Computed properties of Cu2CdGeSe3Te (Cm)

The starting structure is a calculated one from the Open Quantum Materials Database.

r2SCAN: meta-GGA DFT (VASP), gave the structure
HSE06: hybrid DFT (VASP), at the r2SCAN geometry
PBEsol: plane-wave DFT (GPAW), relaxed for itself
PET-MAD-S 1.6: machine-learned potential, relaxed for itself

Computing times, on virtual CPUs of a shared AMD EPYC server
Method | k-points | One run
r2SCAN (VASP) | 7×7×6 | not given
r2SCAN (GPAW) | 7×7×6 | 6.9 min on 8 CPUs
PBEsol (GPAW) | 7×7×6 | 2.4 min on 6 CPUs
TASK (GPAW) | 7×7×6 | 5.6 min on 8 CPUs
TPSSh (VASP) | 4×4×4 | not given
HSE06 (VASP) | 6×6×6 | not given
PET-MAD-S 1.6 | n/a | under 1 s on 1 CPU
One run is the wall time to compute the 8-atom cell from scratch, at fixed geometry with those k-points, plus any analysis of its bands, orbitals and charges, which differs between methods. HSE06 (VASP) takes its exact exchange from every second k-point along each axis.

Spin-orbit coupling is left out of the properties listed below, though the crystal holds Te.

data_Cu2CdGeSe3Te
_symmetry_space_group_name_H-M 'Cm'
_symmetry_Int_Tables_number 8
_cell_length_a 8.334
_cell_length_b 8.303
_cell_length_c 6.98
_cell_angle_alpha 90
_cell_angle_beta 125.88
_cell_angle_gamma 90
loop_
_atom_site_label
_atom_site_fract_x
_atom_site_fract_y
_atom_site_fract_z
Cu1 0.4981 0.263 0.9988
Ge1 0.0198 0 0.5165
Se1 0.1102 0 0.2451
Se2 0.143 0.2293 0.7823
Cd1 0.5051 0 0.5226
Te1 0.635 0 0.2312

Cd has 3 Se at 2.67 to 2.69 and 1 Te at 2.81 Å; Cu has 3 Se at 2.41 to 2.43 and 1 Te at 2.56 Å; Ge has 3 Se at 2.41 to 2.43 and 1 Te at 2.60 Å.

Property | Method and value
Band gap (eV) | r2SCAN gives 0.11, HSE06 gives 0.77, PBEsol gives 0.00
Formation energy (eV/atom) | r2SCAN gives −0.363, PBEsol gives −0.266, PET-MAD-S 1.6 gives −0.363
Volume per atom (Å³) | r2SCAN gives 24.46, PBEsol gives 23.94, PET-MAD-S 1.6 gives 24.46
Bulk modulus (GPa) | PET-MAD-S 1.6 gives 56

The r2SCAN gap is so narrow that the bands may be crossed or inverted.

At 0 K, PET-MAD-S 1.6 finds no imaginary vibration in a supercell of 64 atoms.